Relaxed structures: V2O5

Shear strain was applied to V2O5 between [001] and [010]. The strain is the decrease of the right angle between them, in hundredths of a radian. Only the atoms relaxed in the strained cells.

V2O5 (C2/c), relaxed in N12 (VASP):
{"group": "C2/c", "cell": {"a": 11.816, "b": 4.635, "c": 5.339, "beta": 103.55}, "sites": [["O", "4e", 0, 0.1185, 0.25], ["O", "8f", 0.1108, 0.4421, 0.9851], ["O", "8f", 0.2042, 0.0661, 0.6327], ["V", "8f", 0.1418, 0.2399, 0.2416]]}

V2O5 (C2/c), +1.5% shear strain between [001] and [010], relaxed in r2SCAN (our DFT code):
{"group": "P-1", "cell": {"a": 4.647, "b": 5.343, "c": 6.355, "alpha": 102.55, "beta": 111.24, "gamma": 90.86}, "sites": [["O", "2i", 0.1138, 0.2483, 0.9987], ["O", "2i", 0.1351, 0.1317, 0.4082], ["O", "2i", 0.2707, 0.6336, 0.4073], ["O", "2i", 0.33, 0.5179, 0.78], ["O", "2i", 0.4561, 0.018, 0.7825], ["V", "2i", 0.0937, 0.2587, 0.7144], ["V", "2i", 0.3809, 0.239, 0.2796]]}

V2O5 (C2/c), +1.5% shear strain between [001] and [010], relaxed in PBEsol (our DFT code):
{"group": "P-1", "cell": {"a": 4.639, "b": 5.305, "c": 6.357, "alpha": 102.42, "beta": 111.2, "gamma": 90.86}, "sites": [["O", "2i", 0.1145, 0.2483, 0.9991], ["O", "2i", 0.1351, 0.131, 0.4086], ["O", "2i", 0.2717, 0.6329, 0.4077], ["O", "2i", 0.3327, 0.516, 0.7786], ["O", "2i", 0.4507, 0.0165, 0.7805], ["V", "2i", 0.0935, 0.2554, 0.7148], ["V", "2i", 0.3818, 0.242, 0.2809]]}

V2O5 (C2/c), +1.5% shear strain between [001] and [010], relaxed in N12 (VASP):
{"group": "P-1", "cell": {"a": 4.635, "b": 5.34, "c": 6.339, "alpha": 102.29, "beta": 111.24, "gamma": 90.86}, "sites": [["O", "2i", 0.1179, 0.2483, 0.9989], ["O", "2i", 0.137, 0.1316, 0.4087], ["O", "2i", 0.2693, 0.634, 0.408], ["O", "2i", 0.3328, 0.5147, 0.7769], ["O", "2i", 0.4504, 0.0153, 0.7797], ["V", "2i", 0.0943, 0.2571, 0.7136], ["V", "2i", 0.3823, 0.2403, 0.2809]]}

V2O5 (C2/c), +3% shear strain between [001] and [010], relaxed in r2SCAN (our DFT code):
{"group": "P-1", "cell": {"a": 4.647, "b": 5.343, "c": 6.347, "alpha": 102.25, "beta": 111.06, "gamma": 91.72}, "sites": [["O", "2i", 0.1126, 0.2466, 0.9975], ["O", "2i", 0.1343, 0.131, 0.4087], ["O", "2i", 0.2696, 0.6346, 0.4068], ["O", "2i", 0.3317, 0.5176, 0.7791], ["O", "2i", 0.4594, 0.018, 0.7839], ["V", "2i", 0.0896, 0.2574, 0.7118], ["V", "2i", 0.3814, 0.2381, 0.2766]]}

V2O5 (C2/c), +3% shear strain between [001] and [010], relaxed in PBEsol (our DFT code):
{"group": "P-1", "cell": {"a": 4.64, "b": 5.305, "c": 6.349, "alpha": 102.11, "beta": 111.02, "gamma": 91.72}, "sites": [["O", "2i", 0.1135, 0.2466, 0.9982], ["O", "2i", 0.1346, 0.1303, 0.409], ["O", "2i", 0.2709, 0.634, 0.4074], ["O", "2i", 0.3339, 0.5158, 0.7779], ["O", "2i", 0.4533, 0.0167, 0.7816], ["V", "2i", 0.0895, 0.2541, 0.713], ["V", "2i", 0.3831, 0.2409, 0.2788]]}

V2O5 (C2/c), +3% shear strain between [001] and [010], relaxed in N12 (VASP):
{"group": "P-1", "cell": {"a": 4.636, "b": 5.34, "c": 6.331, "alpha": 101.98, "beta": 111.07, "gamma": 91.72}, "sites": [["O", "2i", 0.1165, 0.2466, 0.9977], ["O", "2i", 0.136, 0.1305, 0.409], ["O", "2i", 0.2683, 0.6353, 0.4077], ["O", "2i", 0.3344, 0.5144, 0.7759], ["O", "2i", 0.4539, 0.0154, 0.7813], ["V", "2i", 0.0903, 0.2557, 0.711], ["V", "2i", 0.3826, 0.2391, 0.2779]]}

V2O5 (C2/c), +4.5% shear strain between [001] and [010], relaxed in r2SCAN (our DFT code):
{"group": "P-1", "cell": {"a": 4.648, "b": 5.344, "c": 6.34, "alpha": 101.94, "beta": 110.89, "gamma": 92.58}, "sites": [["O", "2i", 0.111, 0.245, 0.9963], ["O", "2i", 0.1337, 0.1303, 0.409], ["O", "2i", 0.2688, 0.6356, 0.4064], ["O", "2i", 0.3333, 0.5173, 0.7784], ["O", "2i", 0.4626, 0.0178, 0.7852], ["V", "2i", 0.0855, 0.256, 0.7096], ["V", "2i", 0.3819, 0.2373, 0.274]]}

V2O5 (C2/c), +4.5% shear strain between [001] and [010], relaxed in PBEsol (our DFT code):
{"group": "P-1", "cell": {"a": 4.641, "b": 5.306, "c": 6.342, "alpha": 101.81, "beta": 110.85, "gamma": 92.58}, "sites": [["O", "2i", 0.1121, 0.245, 0.9972], ["O", "2i", 0.1342, 0.1299, 0.4095], ["O", "2i", 0.2702, 0.6353, 0.407], ["O", "2i", 0.3351, 0.5155, 0.7775], ["O", "2i", 0.456, 0.0168, 0.7829], ["V", "2i", 0.0854, 0.2527, 0.7114], ["V", "2i", 0.3842, 0.2399, 0.2766]]}

V2O5 (C2/c), +4.5% shear strain between [001] and [010], relaxed in N12 (VASP):
{"group": "P-1", "cell": {"a": 4.636, "b": 5.341, "c": 6.324, "alpha": 101.67, "beta": 110.9, "gamma": 92.58}, "sites": [["O", "2i", 0.1148, 0.2448, 0.9964], ["O", "2i", 0.1352, 0.1296, 0.4093], ["O", "2i", 0.2675, 0.6366, 0.4074], ["O", "2i", 0.3359, 0.5139, 0.775], ["O", "2i", 0.4574, 0.0154, 0.7829], ["V", "2i", 0.0861, 0.2542, 0.7087], ["V", "2i", 0.3828, 0.2382, 0.275]]}
